Relaxed structures from a DFT study of Er on Si's site in SiO2 (P3221)

They can include metastable forms and reference structures, such as a clean host or a free molecule. Learned potentials proposed many of the starting structures, and made any amorphous part.

A periodic cell (ErO48Si23, charge -1), relaxed in r2SCAN:
72
Lattice="-4.9196 -8.521 0 -9.8392 0 0 0 0 -10.8317" pbc="T T T"
Si -13.404 -6.219 -10.807
Si -6.146 -1.981 -10.769
O -9.503 -2.036 -10.381
O -11.889 -5.953 -10.317
O -6.964 -5.943 -10.18
O -4.671 -1.721 -10.165
O -2.197 -2.542 -9.76
O -9.411 -6.708 -9.702
O -7.118 -2.562 -9.612
O -4.507 -6.623 -9.549
Si -10.934 -6.636 -9.172
Si -8.662 -2.531 -9.082
Si -3.611 -2.217 -9.055
Si -5.991 -6.376 -8.945
O -11.457 -8.079 -8.828
O -9.157 -4.005 -8.592
O -6.492 -7.775 -8.321
O -4.12 -3.553 -8.318
O -3.435 -1.063 -7.954
O -8.948 -1.572 -7.867
O -10.97 -5.668 -7.844
O -6.024 -5.214 -7.815
Si -10.033 -4.468 -7.302
Er -7.777 -0.007 -7.219
Si -2.485 0.001 -7.222
Si -5.114 -4.051 -7.139
O -4.016 -6.946 -6.588
O -10.94 -3.301 -6.631
O -6.048 -2.846 -6.598
O -8.356 -7.456 -6.492
O -9.044 -4.968 -6.12
O -1.575 -0.742 -6.117
O -4.247 -4.521 -5.848
O -6.533 -0.439 -5.607
Si -10.909 -2.142 -5.498
Si -8.533 -6.305 -5.388
Si -3.743 -5.994 -5.365
Si -6.011 -1.883 -5.266
O -9.424 -1.895 -4.895
O -12.039 -5.961 -4.83
O -7.119 -5.984 -4.682
O -4.488 -1.814 -4.736
O -9.592 -6.804 -4.277
O -2.041 -2.579 -4.263
O -4.586 -6.499 -4.072
O -6.968 -2.569 -4.125
Si -11.067 -6.542 -3.674
Si -8.483 -2.301 -3.635
Si -3.488 -2.313 -3.591
Si -6.085 -6.422 -3.523
O -9.057 -3.667 -3.004
O -11.617 -7.867 -2.946
O -6.496 -7.869 -2.947
O -4.08 -3.64 -2.888
O -10.931 -5.44 -2.498
O -3.409 -1.155 -2.46
O -8.55 -1.128 -2.513
O -6.096 -5.318 -2.347
Si -9.998 -4.305 -1.862
Si -5.077 -4.215 -1.751
Si -7.628 0 -1.805
Si -2.506 0 -1.803
O -11.02 -3.202 -1.269
O -13.469 -7.391 -1.099
O -8.332 -7.368 -1.148
O -6.01 -3.079 -1.117
O -9.006 -4.884 -0.722
O -6.701 -0.655 -0.662
O -1.578 -0.652 -0.657
O -4.14 -4.854 -0.606
Si -11.005 -2.103 -0.09
Si -8.413 -6.209 -0.018

A periodic cell (ErO48Si23, charge +1), relaxed in r2SCAN:
72
Lattice="-4.9196 -8.521 0 -9.8392 0 0 0 0 -10.8317" pbc="T T T"
Si -8.583 -6.479 -10.809
Si -10.914 -1.917 -10.743
O -11.899 -5.793 -10.26
O -7.139 -6.206 -10.125
O -7.372 -2.835 -10.049
O -4.912 -1.848 -9.957
O -2.33 -2.492 -9.932
O -9.622 -6.973 -9.684
O -9.681 -1.604 -9.681
O -4.548 -6.493 -9.591
Si -11.118 -6.682 -9.117
Si -6.044 -6.196 -8.994
Si -8.547 -2.67 -8.968
Si -3.627 -2.159 -9.049
O -12.007 -7.961 -8.827
O -9.306 -4.05 -8.633
O -3.28 -0.848 -8.156
Er -13.799 -8.498 -8.051
O -3.86 -3.435 -8.091
O -6.207 -7.54 -8.048
O -6.049 -4.896 -8.048
O -10.998 -5.791 -7.751
O -8.163 -1.873 -7.652
Si -10.017 -4.608 -7.275
Si -7.253 -8.51 -7.207
Si -4.946 -4.122 -7.121
O -10.837 -3.469 -6.479
O -1.177 -0.88 -6.475
O -4.141 -5.356 -6.338
O -8.873 -5.161 -6.283
O -5.7 -2.919 -6.323
O -8.166 -7.696 -6.192
O -12.943 -7.989 -6
O -6.627 -0.026 -5.898
Si -1.32 -2.224 -5.528
Si -6.349 -1.698 -5.428
Si -13.258 -6.399 -5.313
Si -8.366 -6.338 -5.327
O -2.844 -2.291 -5.013
O -11.86 -5.894 -4.754
O -7.691 -2.238 -4.777
O -6.916 -5.919 -4.747
O -5.192 -1.412 -4.324
O -4.489 -6.768 -4.178
O -10.22 -2.056 -4.245
O -9.402 -6.644 -4.131
Si -3.858 -2.14 -3.759
Si -5.966 -6.487 -3.566
Si -8.752 -2.176 -3.58
Si -10.874 -6.354 -3.535
O -4.179 -3.632 -3.198
O -6.558 -7.868 -3.009
O -11.469 -7.656 -2.807
O -8.683 -3.575 -2.777
O -8.485 -0.92 -2.605
O -10.836 -5.105 -2.516
O -3.252 -1.301 -2.522
O -5.904 -5.42 -2.368
Si -4.992 -4.177 -1.9
Si -12.477 -8.402 -1.788
Si -2.477 -0.066 -1.839
Si -9.747 -4.211 -1.732
O -5.882 -2.977 -1.33
O -8.452 -7.589 -1.142
O -13.42 -7.295 -1.067
O -10.472 -2.987 -0.997
O -4.042 -4.708 -0.701
O -1.465 -0.547 -0.659
O -8.994 -5.091 -0.643
O -6.724 -0.648 -0.642
Si -3.528 -6.068 -0.016
Si -6.218 -2.057 -0.049

A periodic cell (ErO48Si23, charge +1, atomic moments summing to 1.7 μB), relaxed in r2SCAN:
72
Lattice="-4.9196 -8.521 0 -9.8392 0 0 0 0 -10.8317" pbc="T T T"
Si -13.436 -6.232 -10.808
Si -6.126 -1.979 -10.805
O -9.525 -2.028 -10.393
O -11.906 -6.022 -10.305
O -6.944 -5.951 -10.191
O -4.675 -1.701 -10.164
O -2.199 -2.548 -9.751
O -9.385 -6.684 -9.686
O -7.108 -2.587 -9.652
O -4.49 -6.658 -9.516
Si -10.894 -6.579 -9.168
Si -8.647 -2.594 -9.162
Si -3.617 -2.213 -9.056
Si -5.997 -6.402 -8.949
O -11.406 -8.054 -8.76
O -9.134 -4.009 -8.554
O -6.49 -7.801 -8.323
O -4.139 -3.561 -8.347
O -8.975 -1.553 -7.985
O -3.457 -1.076 -7.934
O -10.988 -5.642 -7.835
O -6.016 -5.253 -7.802
Si -10.04 -4.449 -7.266
Si -5.112 -4.072 -7.17
Er -7.847 -0.011 -7.213
Si -2.505 0 -7.22
O -10.939 -3.263 -6.639
O -6.059 -2.868 -6.616
O -8.38 -7.444 -6.512
O -13.849 -6.951 -6.494
O -9.072 -4.964 -6.087
O -1.575 -0.718 -6.11
O -4.22 -4.508 -5.874
O -6.475 -0.468 -5.669
Si -10.915 -2.117 -5.489
Si -8.539 -6.311 -5.383
Si -3.718 -5.929 -5.293
Si -5.961 -1.946 -5.274
O -9.4 -1.867 -4.936
O -12.021 -5.933 -4.789
O -4.455 -1.84 -4.751
O -7.118 -5.976 -4.695
O -9.591 -6.829 -4.272
O -2.013 -2.568 -4.24
O -4.603 -6.508 -4.072
O -6.981 -2.507 -4.144
Si -11.043 -6.546 -3.637
Si -8.51 -2.294 -3.638
Si -3.465 -2.322 -3.572
Si -6.119 -6.432 -3.518
O -11.642 -7.888 -2.973
O -6.522 -7.882 -2.96
O -9.062 -3.671 -3.023
O -4.055 -3.673 -2.908
O -8.564 -1.134 -2.508
O -10.903 -5.47 -2.446
O -3.435 -1.165 -2.444
O -6.079 -5.324 -2.349
Si -9.98 -4.302 -1.853
Si -7.453 -8.516 -1.805
Si -5.058 -4.218 -1.758
Si -7.645 -0.001 -1.806
O -11.009 -3.195 -1.274
O -8.355 -7.346 -1.166
O -5.989 -3.053 -1.167
O -13.489 -7.391 -1.108
O -8.987 -4.844 -0.69
O -4.149 -4.852 -0.582
O -6.726 -0.636 -0.635
O -1.608 -0.635 -0.647
Si -1.208 -2.091 -0.102
Si -8.394 -6.197 -0.031

A periodic cell (ErO48Si23, charge +3), relaxed in r2SCAN:
72
Lattice="-4.9196 -8.521 0 -9.8392 0 0 0 0 -10.8317" pbc="T T T"
Si -6.061 -1.982 -10.769
Si -1.249 -1.973 -10.712
O -7.114 -5.782 -10.394
O -11.962 -6.001 -10.152
O -4.613 -1.764 -10.099
O -9.624 -1.625 -10.021
O -4.653 -6.557 -9.779
O -9.453 -6.645 -9.666
O -7.09 -2.231 -9.518
O -2.167 -2.355 -9.424
Si -6.138 -6.318 -9.236
Si -10.909 -6.374 -9.011
Si -3.664 -2.156 -8.874
Si -8.541 -2.042 -8.93
O -6.656 -7.734 -8.613
O -11.245 -7.718 -8.162
O -4.176 -3.439 -8.067
O -6.131 -5.245 -8.016
O -8.933 -3.264 -8.017
O -10.774 -5.171 -7.932
O -3.675 -0.892 -7.764
Si -7.41 -8.342 -7.359
O -13.462 -8.049 -7.274
O -8.6 -0.863 -7.291
Si -4.955 -4.523 -7.195
Si -9.971 -4.08 -7.089
O -3.883 -5.664 -6.736
O -8.367 -7.233 -6.588
O -6.645 -1.593 -6.581
Er -10.359 -8.373 -6.394
O -11.007 -3.06 -6.426
O -1.494 -0.456 -6.28
O -9.067 -4.767 -5.925
O -5.578 -3.908 -5.844
Si -13.495 -6.869 -5.743
Si -8.474 -6.126 -5.352
Si -1.208 -1.809 -5.413
Si -6.211 -2.536 -5.324
O -11.964 -6.9 -5.178
O -4.955 -1.575 -4.758
O -9.631 -1.55 -4.693
O -7.095 -5.999 -4.613
O -4.683 -6.998 -4.544
O -9.634 -6.892 -4.461
O -2.402 -2.14 -4.401
O -7.301 -2.704 -4.188
Si -11.082 -6.676 -3.706
Si -5.983 -6.608 -3.602
Si -3.803 -2.05 -3.636
Si -8.709 -2.228 -3.543
O -9.449 -3.549 -3.03
O -4.288 -3.454 -3.04
O -11.477 -8.006 -2.942
O -6.517 -7.975 -2.949
O -11.186 -5.372 -2.764
O -5.728 -5.498 -2.478
O -3.689 -0.991 -2.451
O -8.476 -1.18 -2.347
Si -10.306 -4.259 -1.88
Si -7.537 -8.499 -1.797
Si -5.012 -4.212 -1.801
Si -7.519 -0.03 -1.746
O -13.324 -7.337 -1.174
O -8.45 -7.307 -1.237
O -11.108 -3.16 -0.995
O -6.018 -3.206 -1.006
O -9.31 -4.936 -0.819
O -3.919 -4.758 -0.742
O -6.541 -0.616 -0.619
O -1.764 -0.635 -0.601
Si -13.383 -6.17 -0.056
Si -8.578 -6.174 -0.121

A periodic cell (ErO48Si23, atomic moments summing to 0.8 μB), relaxed in r2SCAN:
72
Lattice="-4.9196 -8.521 0 -9.8392 0 0 0 0 -10.8317" pbc="T T T"
Si -13.42 -6.224 -10.811
Si -6.134 -1.978 -10.791
O -9.514 -2.035 -10.394
O -11.894 -5.994 -10.319
O -6.958 -5.944 -10.187
O -4.673 -1.707 -10.166
O -2.197 -2.547 -9.76
O -9.396 -6.705 -9.697
O -7.11 -2.567 -9.63
O -4.498 -6.63 -9.532
Si -10.912 -6.61 -9.176
Si -8.653 -2.562 -9.134
Si -3.612 -2.212 -9.059
Si -5.997 -6.385 -8.951
O -11.438 -8.064 -8.789
O -9.135 -3.998 -8.557
O -6.485 -7.785 -8.32
O -4.133 -3.552 -8.336
O -10.976 -5.651 -7.851
O -8.971 -1.55 -7.942
O -3.439 -1.067 -7.948
O -6.022 -5.23 -7.81
Si -10.035 -4.46 -7.277
Si -5.115 -4.059 -7.159
Er -7.798 -0.011 -7.209
Si -2.489 0.001 -7.22
O -10.939 -3.283 -6.633
O -6.052 -2.858 -6.598
O -8.363 -7.454 -6.496
O -4.029 -6.966 -6.525
O -9.06 -4.972 -6.1
O -1.566 -0.732 -6.117
O -4.224 -4.522 -5.874
O -6.507 -0.451 -5.637
Si -10.912 -2.132 -5.489
Si -8.533 -6.313 -5.38
Si -3.731 -5.964 -5.321
Si -5.983 -1.909 -5.264
O -9.408 -1.89 -4.918
O -12.029 -5.957 -4.816
O -7.116 -5.978 -4.684
O -4.468 -1.819 -4.742
O -9.59 -6.818 -4.271
O -2.028 -2.575 -4.251
O -4.594 -6.503 -4.066
O -6.968 -2.535 -4.126
Si -11.055 -6.545 -3.654
Si -8.493 -2.299 -3.634
Si -3.479 -2.32 -3.58
Si -6.103 -6.431 -3.515
O -11.631 -7.879 -2.959
O -6.513 -7.883 -2.96
O -9.053 -3.671 -3.012
O -4.08 -3.662 -2.909
O -10.921 -5.449 -2.477
O -8.562 -1.131 -2.51
O -3.42 -1.171 -2.441
O -6.09 -5.332 -2.337
Si -9.993 -4.3 -1.859
Si -7.442 -8.52 -1.804
Si -5.07 -4.22 -1.756
Si -7.642 0 -1.805
O -11.017 -3.189 -1.282
O -8.344 -7.35 -1.167
O -13.485 -7.391 -1.105
O -6 -3.068 -1.14
O -9.011 -4.861 -0.698
O -4.137 -4.848 -0.597
O -6.717 -0.642 -0.645
O -1.596 -0.636 -0.645
Si -11.028 -2.094 -0.101
Si -8.407 -6.202 -0.028

A periodic cell (ErO48Si23, charge +2, atomic moments summing to 0.8 μB), relaxed in r2SCAN:
72
Lattice="-4.9196 -8.521 0 -9.8392 0 0 0 0 -10.8317" pbc="T T T"
Si -10.929 -1.903 -10.752
O -7.139 -6.188 -10.153
O -11.951 -5.906 -10.197
O -7.366 -2.835 -10.089
O -4.914 -1.846 -9.952
O -2.323 -2.491 -9.918
O -9.595 -6.99 -9.681
O -9.69 -1.585 -9.673
O -4.569 -6.556 -9.57
Si -11.043 -6.659 -9.072
Si -6.075 -6.198 -8.998
Si -8.535 -2.656 -9.021
Si -3.631 -2.172 -9.042
O -12.012 -7.949 -8.789
O -9.278 -4.014 -8.596
O -6.267 -7.542 -8.056
O -6.054 -4.902 -8.056
O -3.857 -3.462 -8.103
O -3.315 -0.869 -8.124
Er -13.945 -8.508 -8
O -10.947 -5.782 -7.722
O -8.096 -1.815 -7.723
Si -7.296 -8.513 -7.187
Si -9.981 -4.578 -7.233
Si -4.943 -4.139 -7.129
O -10.825 -3.444 -6.469
O -1.166 -0.862 -6.494
O -4.139 -5.377 -6.351
O -5.701 -2.929 -6.338
O -8.191 -7.691 -6.169
O -8.844 -5.137 -6.249
O -12.942 -8.008 -6.007
O -6.642 -0.025 -5.995
Si -1.323 -2.201 -5.517
Si -6.34 -1.723 -5.436
Si -13.249 -6.393 -5.306
Si -8.352 -6.327 -5.297
O -2.85 -2.254 -5.024
O -11.841 -5.897 -4.772
O -7.711 -2.216 -4.815
O -6.89 -5.925 -4.745
O -5.206 -1.42 -4.325
O -4.47 -6.786 -4.177
O -10.222 -2.035 -4.24
O -9.391 -6.626 -4.104
Si -3.857 -2.136 -3.757
Si -5.947 -6.497 -3.561
Si -8.751 -2.18 -3.589
Si -10.871 -6.343 -3.53
O -4.149 -3.64 -3.203
O -6.548 -7.875 -3.012
O -11.474 -7.65 -2.815
O -8.688 -3.585 -2.794
O -8.464 -0.94 -2.607
O -10.857 -5.096 -2.508
O -3.262 -1.298 -2.521
O -5.874 -5.431 -2.362
Si -4.964 -4.185 -1.906
Si -12.469 -8.411 -1.8
Si -2.484 -0.06 -1.849
Si -9.756 -4.199 -1.742
O -5.85 -2.974 -1.349
O -8.466 -7.575 -1.167
O -13.437 -7.325 -1.07
O -10.463 -2.966 -0.999
O -4.034 -4.727 -0.68
O -9.037 -5.078 -0.623
O -6.712 -0.634 -0.634
O -1.488 -0.529 -0.648
Si -6.195 -2.056 -0.077
Si -8.579 -6.472 -0.004
Si -3.58 -6.114 -0.017

A periodic cell (ErO48Si23, charge +1), relaxed in r2SCAN:
72
Lattice="-4.9196 -8.521 0 -9.8392 0 0 0 0 -10.8317" pbc="T T T"
Si -6.082 -1.971 -10.828
Si -10.878 -2.006 -10.647
O -4.59 -1.77 -10.265
O -7.05 -6.055 -10.185
O -11.892 -5.645 -10.248
O -9.542 -6.802 -9.71
O -4.48 -6.586 -9.679
O -9.492 -1.718 -9.7
O -6.982 -2.597 -9.609
O -2.14 -2.488 -9.582
Si -11.036 -6.524 -9.14
Si -5.989 -6.381 -9.073
Si -3.62 -2.151 -9.035
O -11.862 -7.848 -8.879
Si -8.377 -2.645 -8.879
O -9.023 -4.027 -8.452
O -6.269 -7.845 -8.379
O -4.179 -3.41 -8.214
Er -13.668 -8.292 -8.063
O -3.524 -0.868 -8.063
O -5.886 -5.343 -7.875
O -10.907 -5.638 -7.772
Si -7.403 -8.439 -7.312
O -8.196 -1.867 -7.333
Si -9.977 -4.476 -7.179
Si -4.97 -4.258 -7.099
O -6.963 -1.151 -6.869
O -10.821 -3.208 -6.654
O -8.249 -7.292 -6.597
O -13.64 -7.399 -6.283
O -6.067 -3.432 -6.281
O -1.542 -0.716 -6.295
O -9.017 -4.915 -5.962
O -3.928 -4.839 -6.038
Si -6.307 -2.051 -5.542
Si -1.29 -2.107 -5.514
Si -8.401 -6.272 -5.345
Si -13.378 -6.214 -5.268
O -4.939 -1.477 -4.877
O -11.844 -6.059 -4.772
O -6.937 -6.049 -4.722
O -2.573 -2.548 -4.668
O -9.919 -1.796 -4.525
O -7.362 -2.19 -4.379
O -9.4 -6.823 -4.195
O -4.448 -6.478 -3.948
Si -3.862 -2.135 -3.802
Si -10.871 -6.527 -3.577
Si -5.986 -6.483 -3.486
Si -8.714 -2.124 -3.53
O -4.47 -3.48 -3.141
O -11.426 -7.889 -2.905
O -6.437 -7.922 -2.913
O -8.95 -3.568 -2.871
O -3.422 -1.155 -2.588
O -10.826 -5.353 -2.449
O -8.567 -0.978 -2.401
O -6.123 -5.386 -2.306
Si -5.182 -4.162 -1.855
Si -12.443 -8.435 -1.775
Si -2.481 -0.086 -1.815
Si -9.857 -4.272 -1.745
O -6.125 -3.06 -1.169
O -8.374 -7.518 -1.13
O -13.272 -7.209 -1.133
O -10.651 -3.135 -0.922
O -8.903 -4.972 -0.672
O -4.116 -4.691 -0.739
O -1.548 -0.693 -0.608
O -6.687 -0.611 -0.582
Si -3.479 -6.009 -0.069
Si -8.496 -6.367 -0.015

A periodic cell (ErO48Si23, charge +1, atomic moments summing to 1.7 μB), relaxed in r2SCAN:
72
Lattice="-4.9196 -8.521 0 -9.8392 0 0 0 0 -10.8317" pbc="T T T"
Si -8.484 -6.36 -10.822
Si -10.88 -1.958 -10.773
Si -6.152 -1.97 -10.796
O -11.909 -5.872 -10.262
O -4.691 -1.722 -10.172
O -7.038 -6.12 -10.134
O -2.181 -2.497 -9.78
O -9.536 -1.69 -9.833
O -9.511 -6.875 -9.692
O -7.101 -2.648 -9.657
O -4.477 -6.652 -9.607
Si -11 -6.632 -9.125
Si -3.598 -2.192 -9.088
Si -5.984 -6.404 -8.994
Si -8.523 -2.659 -8.93
O -11.763 -8.016 -8.807
O -9.199 -4.075 -8.602
O -6.241 -7.853 -8.26
O -4.041 -3.548 -8.343
O -3.432 -0.981 -8.028
Er -13.677 -8.35 -7.925
O -5.919 -5.286 -7.855
O -10.955 -5.739 -7.77
O -8.473 -1.905 -7.473
Si -10.035 -4.515 -7.256
Si -7.373 -8.518 -7.236
Si -4.974 -4.152 -7.178
O -10.934 -3.308 -6.674
O -5.967 -3.027 -6.616
O -8.249 -7.38 -6.544
O -6.865 -0.621 -6.434
O -13.652 -7.22 -6.281
O -1.516 -0.779 -6.201
O -9.007 -4.942 -6.091
O -4.08 -4.686 -5.954
Si -11.07 -2.208 -5.494
Si -6.166 -1.871 -5.531
Si -8.43 -6.267 -5.378
Si -3.598 -6.054 -5.222
O -4.769 -1.5 -4.795
O -6.993 -5.955 -4.723
O -11.905 -5.928 -4.73
O -9.743 -1.974 -4.642
O -2.423 -2.622 -4.507
O -7.182 -2.292 -4.377
O -9.466 -6.781 -4.247
O -4.505 -6.411 -3.933
Si -3.755 -2.198 -3.712
Si -10.908 -6.471 -3.578
Si -8.576 -2.228 -3.584
Si -6.049 -6.419 -3.49
O -4.373 -3.541 -3.058
O -6.504 -7.878 -2.981
O -11.476 -7.831 -2.909
O -8.799 -3.652 -2.866
O -3.398 -1.182 -2.507
O -8.522 -1.03 -2.497
O -10.79 -5.33 -2.435
O -6.163 -5.358 -2.276
Si -12.483 -8.453 -1.806
Si -9.796 -4.259 -1.754
Si -5.173 -4.176 -1.805
Si -2.492 -0.034 -1.832
O -8.388 -7.457 -1.162
O -13.391 -7.281 -1.153
O -6.087 -3.027 -1.168
O -10.621 -3.051 -1.082
O -4.158 -4.757 -0.662
O -1.516 -0.593 -0.653
O -8.933 -4.946 -0.589
O -6.74 -0.604 -0.583
Si -3.542 -6.11 -0.051

A periodic cell (ErO48Si23, charge +2, atomic moments summing to 0.8 μB), relaxed in r2SCAN:
72
Lattice="-4.9196 -8.521 0 -9.8392 0 0 0 0 -10.8317" pbc="T T T"
Si -10.88 -1.826 -10.582
O -7.26 -6.139 -10.278
O -12.03 -5.887 -10.212
O -7.22 -2.594 -9.979
O -4.719 -1.82 -10.01
O -2.165 -2.507 -9.663
O -9.694 -6.962 -9.635
O -4.682 -6.58 -9.63
O -9.604 -1.425 -9.509
Si -6.213 -6.24 -9.117
Si -11.137 -6.55 -9.028
Si -8.424 -2.494 -8.975
Si -3.587 -2.239 -8.949
O -9.129 -3.869 -8.59
O -12.057 -7.777 -8.483
O -6.446 -7.57 -8.17
O -6.144 -4.96 -8.153
O -3.937 -3.572 -8.109
O -3.384 -0.999 -7.929
Er -13.996 -8.191 -7.785
O -10.951 -5.536 -7.788
O -8.011 -1.717 -7.51
Si -9.9 -4.439 -7.265
Si -7.379 -8.49 -7.152
Si -4.92 -4.46 -7.205
O -6.584 -1.686 -7.135
O -4.158 -5.826 -6.671
O -10.65 -3.254 -6.486
O -1.161 -0.694 -6.424
O -8.783 -5.077 -6.311
O -8.302 -7.648 -6.173
O -13.051 -8.017 -5.879
O -5.487 -3.69 -5.926
Si -6.232 -2.298 -5.566
Si -1.206 -2.071 -5.481
Si -13.309 -6.505 -5.317
Si -8.407 -6.273 -5.312
O -2.712 -2.259 -4.98
O -11.958 -5.799 -4.828
O -7.607 -2.467 -4.802
O -6.942 -5.993 -4.724
O -5.161 -1.52 -4.622
O -10.059 -1.872 -4.243
O -4.505 -6.631 -4.102
O -9.487 -6.421 -4.135
Si -3.842 -2.118 -3.832
Si -10.964 -6.116 -3.564
Si -8.61 -2.169 -3.582
Si -6 -6.438 -3.498
O -4.152 -3.575 -3.181
O -6.506 -7.809 -2.84
O -11.453 -7.412 -2.753
O -8.684 -3.521 -2.705
O -8.195 -0.922 -2.663
O -10.973 -4.8 -2.619
O -3.318 -1.202 -2.611
O -5.99 -5.285 -2.383
Si -4.999 -4.111 -1.908
Si -12.37 -8.317 -1.793
Si -2.542 -0.051 -1.792
Si -9.828 -4.088 -1.719
O -5.841 -2.871 -1.331
O -8.593 -7.617 -1.154
O -13.472 -7.356 -1.073
O -10.358 -2.844 -0.85
O -9.265 -5.139 -0.668
O -4.098 -4.736 -0.702
O -6.562 -0.474 -0.609
O -1.627 -0.544 -0.522
Si -6.058 -1.91 -0.065
Si -8.735 -6.488 -0.025
Si -3.644 -6.125 -0.036

A periodic cell (ErO108Si53, charge -1), relaxed in r2SCAN:
162
Lattice="7.3794 -4.2605 -10.8317 0 8.521 -10.8317 7.3794 4.2605 10.8317" pbc="T T T"
O 8.291 5.804 -17.368
O 5.799 3.565 -16.93
Si 6.333 2.173 -16.318
O 7.813 2.397 -15.701
O 7.723 6.291 -14.846
Si 8.763 1.948 -14.458
Si 11.093 6.317 -14.501
Si 6.211 6.373 -14.321
O 8.143 0.615 -13.793
O 10.588 4.956 -13.81
O 5.738 4.957 -13.72
O 8.764 3.124 -13.342
O 11.179 7.436 -13.325
O 6.166 7.503 -13.164
Si 9.676 4.277 -12.675
Si 7.202 0 -12.638
Si 4.792 4.27 -12.608
O 6.26 1.136 -11.983
O 8.728 5.385 -11.982
O 3.799 5.347 -11.947
O 13.121 7.825 -11.555
O 8.143 -0.614 -11.482
O 10.625 3.644 -11.523
O 3.209 7.827 -11.463
O 8.158 7.91 -11.467
O 5.731 3.65 -11.45
Si 6.232 2.258 -10.818
Si 3.714 6.466 -10.771
Si 8.674 6.517 -10.834
O 7.71 2.463 -10.213
O 10.136 6.764 -10.194
O 5.182 6.707 -10.145
O 10.174 1.757 -9.716
O 7.671 6.012 -9.674
O 12.614 5.991 -9.74
O 7.814 -2.396 -9.575
O 5.233 1.802 -9.636
O 2.724 5.931 -9.612
Si 1.174 6.005 -9.114
Si 11.184 6.279 -9.063
Si 6.335 -2.172 -8.956
Si 3.779 2.041 -8.982
Si 8.728 1.999 -9.048
Si 6.224 6.252 -9.002
O 3.319 9.078 -8.767
O 10.682 4.902 -8.395
O 8.228 9.148 -8.386
O 8.218 0.647 -8.339
O 5.73 4.883 -8.31
O 13.182 9.217 -8.344
O 8.793 3.153 -7.919
O 0.906 6.982 -7.91
O 6.347 7.393 -7.869
O 11.309 7.421 -7.929
O 6.312 -1.023 -7.817
O 3.832 3.161 -7.819
Si 9.739 4.268 -7.252
Si 7.223 0.141 -7.164
Si 4.737 4.328 -7.159
Er 2.07 8.52 -7.222
Si 7.286 8.522 -7.22
Si 12.256 8.522 -7.222
O 6.252 1.339 -6.671
O 11.211 1.102 -6.624
O 13.691 5.286 -6.626
O 8.815 5.414 -6.603
O 3.797 5.496 -6.575
O 6.348 9.653 -6.573
O 11.308 9.623 -6.515
O 0.836 3.613 -6.102
O 10.659 3.616 -6.098
O 8.225 7.895 -6.054
O 3.3 -0.641 -6.048
O 5.627 3.739 -5.939
O 8.061 -0.27 -5.837
O 3.316 7.965 -5.675
Si 11.158 2.221 -5.46
Si 3.804 -2.017 -5.38
Si 1.348 2.262 -5.394
Si 6.204 2.336 -5.395
Si 8.784 6.518 -5.425
Si 8.554 -1.743 -5.328
Si 3.831 6.529 -5.302
O 10.102 -1.667 -4.827
O 12.614 2.458 -4.808
O 7.669 2.554 -4.751
O 5.371 6.601 -4.805
O 10.264 6.745 -4.82
O 5.233 -1.729 -4.702
O 2.796 2.504 -4.729
O 10.138 1.747 -4.299
O 12.719 5.987 -4.276
O 5.181 10.336 -4.297
O 5.242 1.725 -4.244
O 7.843 5.972 -4.23
O 10.135 10.277 -4.249
O 2.88 5.879 -4.132
Si 3.798 1.984 -3.568
Si 8.696 2.009 -3.624
Si 13.612 2.003 -3.624
Si 6.353 6.141 -3.633
Si 11.258 6.242 -3.642
Si 8.673 10.525 -3.608
O 8.167 0.64 -2.954
O 13.111 0.61 -2.993
O 5.824 4.762 -2.995
O 10.711 4.877 -2.974
O 8.158 9.133 -2.974
O 3.247 0.615 -2.922
O 8.839 3.121 -2.455
O 13.638 3.125 -2.46
O 6.369 7.253 -2.465
O 11.307 7.371 -2.486
O 8.729 11.658 -2.459
O 3.912 3.09 -2.396
Si 2.298 -0.016 -1.769
Si 12.173 -0.009 -1.833
Si 7.225 0.063 -1.772
Si 4.852 4.26 -1.806
Si 9.776 4.261 -1.804
Si 7.224 8.458 -1.838
O 6.164 9.538 -1.279
O 3.913 5.43 -1.217
O 8.839 5.401 -1.154
O 1.387 1.138 -1.102
O 11.309 1.151 -1.123
O 6.367 1.267 -1.147
O 8.165 7.882 -0.655
O 10.709 3.643 -0.634
O 5.822 3.757 -0.617
Si 6.212 10.668 -0.123
Si 1.385 2.314 0.015
Si 11.258 2.279 0.033
Si 6.353 2.379 0.022
Si 3.798 6.537 -0.044
Si 8.695 6.513 0.015
O 7.725 10.747 0.4
O 2.881 2.642 0.522
O 7.844 2.545 0.617
O 5.241 6.795 0.632
O 12.72 2.535 0.666
O 10.137 6.776 0.689
O 7.669 5.967 1.142
O 10.266 1.776 1.212
O 5.373 1.92 1.196
Si 3.833 1.993 1.692
Si 8.785 2.003 1.815
Si 6.204 6.186 1.784
O 8.062 8.792 2.228
O 5.629 4.783 2.329
O 10.659 4.908 2.488
O 3.798 3.027 2.965
O 8.813 3.11 2.99
O 6.25 7.185 3.059
Si 4.737 4.195 3.549
Si 9.738 4.254 3.641
Si 7.222 8.382 3.553
O 8.792 5.369 4.309
O 5.728 3.641 4.702
Si 6.223 2.271 5.393
O 7.67 2.511 6.065
O 7.711 6.058 6.604
